Relaxed structures: MnO2

Films of MnO2 with (110) faces were cut to different thicknesses. Each has the bulk's composition, and bare surfaces. The in-plane lattice was held at the bulk's, and all atoms relaxed.

MnO2 (I4/m), spin-polarized, not the ground state, relaxed in HSE06:
{"group": "I4/m", "cell": {"a": 9.69, "c": 2.846}, "sites": [["Mn", "8h", 0.1522, 0.3325, 0], ["O", "8h", 0.0427, 0.6634, 0], ["O", "8h", 0.1563, 0.2042, 0.5]]}

The (110) surface of MnO2 (I4/m), 6.9 Å film, spin-polarized, not the ground state, relaxed in HSE06:
12
Lattice="2.8459 0 0 -1.423 6.852 0 0 0 19.2045" pbc="T T F"
O 1.423 2.507 6.613
Mn 0 3.2 7.47
O 1.423 4.347 8.075
O 0 6.562 8.628
O 0 2.074 8.886
Mn 1.423 5.617 9.411
Mn 1.423 1.235 9.793
O 0 4.778 10.319
O 0 0.29 10.577
O 1.423 2.505 11.129
Mn 0 3.652 11.735
O 1.423 4.345 12.591

The (110) surface of MnO2 (I4/m), 6.9 Å film, spin-polarized, not the ground state, relaxed in PBEsol:
12
Lattice="2.836 0 0 -1.418 6.8604 0 0 0 19.2045" pbc="T T F"
O 1.418 2.637 6.504
Mn 0 3.237 7.436
O 1.418 4.339 8.103
O 0 6.557 8.622
O 0 2.034 8.812
Mn 1.418 5.623 9.429
Mn 1.418 1.237 9.776
O 0 4.826 10.392
O 0 0.304 10.583
O 1.418 2.521 11.101
Mn 0 3.623 11.769
O 1.418 4.223 12.701

The (110) surface of MnO2 (I4/m), 6.9 Å film, spin-polarized, not the ground state, relaxed in r2SCAN:
12
Lattice="2.8522 0 0 -1.4261 6.8733 0 0 0 19.2045" pbc="T T F"
O 1.426 2.522 6.58
Mn 0 3.207 7.457
O 1.426 4.361 8.057
O 0 6.59 8.615
O 0 2.087 8.889
Mn 1.426 5.635 9.401
Mn 1.426 1.239 9.803
O 0 4.787 10.315
O 0 0.284 10.589
O 1.426 2.513 11.147
Mn 0 3.666 11.748
O 1.426 4.352 12.625

The (110) surface of MnO2 (I4/m), 13.7 Å film, spin-polarized, not the ground state, relaxed in HSE06:
24
Lattice="2.8459 0 0 -1.423 6.852 0 0 0 26.0648" pbc="T T F"
O 1.423 2.496 6.577
Mn 0 3.155 7.46
O 1.423 4.272 8.115
O 0 6.488 8.646
O 0 1.975 8.829
Mn 1.423 5.532 9.456
Mn 1.423 1.153 9.748
O 0 4.743 10.381
O 0 0.258 10.575
O 1.423 2.523 11.053
Mn 0 3.487 11.793
O 1.423 4.369 12.67
O 0 2.483 13.395
Mn 1.423 3.365 14.272
O 0 4.329 15.012
O 1.423 6.594 15.49
O 1.423 2.109 15.684
Mn 0 5.699 16.317
Mn 0 1.32 16.609
O 1.423 4.877 17.236
O 1.423 0.364 17.419
O 0 2.58 17.95
Mn 1.423 3.697 18.605
O 0 4.356 19.488

The (110) surface of MnO2 (I4/m), 13.7 Å film, spin-polarized, not the ground state, relaxed in PBEsol:
24
Lattice="2.836 0 0 -1.418 6.8604 0 0 0 26.0648" pbc="T T F"
O 1.418 2.647 6.483
Mn 0 3.22 7.431
O 1.418 4.301 8.131
O 0 6.514 8.634
O 0 1.976 8.771
Mn 1.418 5.573 9.465
Mn 1.418 1.188 9.742
O 0 4.799 10.415
O 0 0.291 10.582
O 1.418 2.557 11.033
Mn 0 3.518 11.794
O 1.418 4.394 12.688
O 0 2.467 13.377
Mn 1.418 3.342 14.271
O 0 4.303 15.031
O 1.418 6.569 15.483
O 1.418 2.061 15.649
Mn 0 5.673 16.323
Mn 0 1.287 16.599
O 1.418 4.885 17.293
O 1.418 0.347 17.431
O 0 2.559 17.934
Mn 1.418 3.641 18.633
O 0 4.214 19.582

The (110) surface of MnO2 (I4/m), 13.7 Å film, spin-polarized, not the ground state, relaxed in r2SCAN:
24
Lattice="2.8522 0 0 -1.4261 6.8733 0 0 0 26.0648" pbc="T T F"
O 1.426 2.509 6.529
Mn 0 3.154 7.436
O 1.426 4.273 8.092
O 0 6.498 8.623
O 0 1.972 8.818
Mn 1.426 5.538 9.44
Mn 1.426 1.146 9.748
O 0 4.742 10.371
O 0 0.239 10.579
O 1.426 2.512 11.057
Mn 0 3.492 11.789
O 1.426 4.39 12.663
O 0 2.483 13.402
Mn 1.426 3.381 14.275
O 0 4.361 15.008
O 1.426 6.634 15.486
O 1.426 2.131 15.694
Mn 0 5.728 16.317
Mn 0 1.336 16.625
O 1.426 4.901 17.247
O 1.426 0.375 17.442
O 0 2.6 17.973
Mn 1.426 3.719 18.629
O 0 4.364 19.536

The (110) surface of MnO2 (I4/m), 20.6 Å film, spin-polarized, not the ground state, relaxed in HSE06:
36
Lattice="2.8459 0 0 -1.423 6.852 0 0 0 32.9252" pbc="T T F"
O 1.423 2.504 6.572
Mn 0 3.154 7.462
O 1.423 4.261 8.131
O 0 6.476 8.65
O 0 1.96 8.819
Mn 1.423 5.526 9.466
Mn 1.423 1.147 9.745
O 0 4.745 10.397
O 0 0.256 10.577
O 1.423 2.522 11.042
Mn 0 3.475 11.796
O 1.423 4.345 12.686
O 0 2.447 13.381
Mn 1.423 3.313 14.271
O 0 4.26 15.033
O 1.423 6.53 15.505
O 1.423 2.023 15.651
Mn 0 5.616 16.349
Mn 0 1.236 16.576
O 1.423 4.829 17.274
O 1.423 0.322 17.42
O 0 2.592 17.892
Mn 1.423 3.539 18.654
O 0 4.405 19.545
O 1.423 2.507 20.239
Mn 0 3.377 21.129
O 1.423 4.33 21.883
O 0 6.596 22.348
O 0 2.107 22.528
Mn 1.423 5.705 23.18
Mn 1.423 1.326 23.459
O 0 4.892 24.106
O 0 0.376 24.275
O 1.423 2.591 24.794
Mn 0 3.698 25.463
O 1.423 4.348 26.353

The (110) surface of MnO2 (I4/m), 20.6 Å film, spin-polarized, not the ground state, relaxed in PBEsol:
36
Lattice="2.836 0 0 -1.418 6.8604 0 0 0 32.9252" pbc="T T F"
O 1.418 2.603 6.48
Mn 0 3.178 7.426
O 1.418 4.261 8.123
O 0 6.475 8.628
O 0 1.937 8.769
Mn 1.418 5.533 9.458
Mn 1.418 1.148 9.739
O 0 4.757 10.407
O 0 0.25 10.577
O 1.418 2.516 11.032
Mn 0 3.48 11.789
O 1.418 4.358 12.68
O 0 2.434 13.375
Mn 1.418 3.311 14.267
O 0 4.281 15.02
O 1.418 6.541 15.492
O 1.418 2.025 15.643
Mn 0 5.623 16.341
Mn 0 1.238 16.584
O 1.418 4.836 17.282
O 1.418 0.32 17.434
O 0 2.58 17.906
Mn 1.418 3.55 18.658
O 0 4.426 19.55
O 1.418 2.502 20.245
Mn 0 3.38 21.136
O 1.418 4.345 21.894
O 0 6.611 22.348
O 0 2.103 22.518
Mn 1.418 5.713 23.187
Mn 1.418 1.328 23.467
O 0 4.923 24.156
O 0 0.386 24.297
O 1.418 2.6 24.802
Mn 0 3.683 25.499
O 1.418 4.258 26.446

The (110) surface of MnO2 (I4/m), 20.6 Å film, spin-polarized, not the ground state, relaxed in r2SCAN:
36
Lattice="2.8522 0 0 -1.4261 6.8733 0 0 0 32.9252" pbc="T T F"
O 1.426 2.547 6.511
Mn 0 3.173 7.431
O 1.426 4.272 8.115
O 0 6.497 8.622
O 0 1.961 8.786
Mn 1.426 5.547 9.45
Mn 1.426 1.154 9.731
O 0 4.767 10.392
O 0 0.258 10.572
O 1.426 2.532 11.025
Mn 0 3.49 11.784
O 1.426 4.368 12.678
O 0 2.444 13.371
Mn 1.426 3.319 14.267
O 0 4.277 15.029
O 1.426 6.551 15.492
O 1.426 2.028 15.646
Mn 0 5.634 16.344
Mn 0 1.24 16.581
O 1.426 4.845 17.28
O 1.426 0.322 17.433
O 0 2.596 17.896
Mn 1.426 3.554 18.659
O 0 4.429 19.554
O 1.426 2.505 20.247
Mn 0 3.383 21.141
O 1.426 4.342 21.9
O 0 6.615 22.353
O 0 2.106 22.533
Mn 1.426 5.719 23.194
Mn 1.426 1.326 23.475
O 0 4.913 24.139
O 0 0.376 24.303
O 1.426 2.601 24.811
Mn 0 3.7 25.494
O 1.426 4.326 26.415
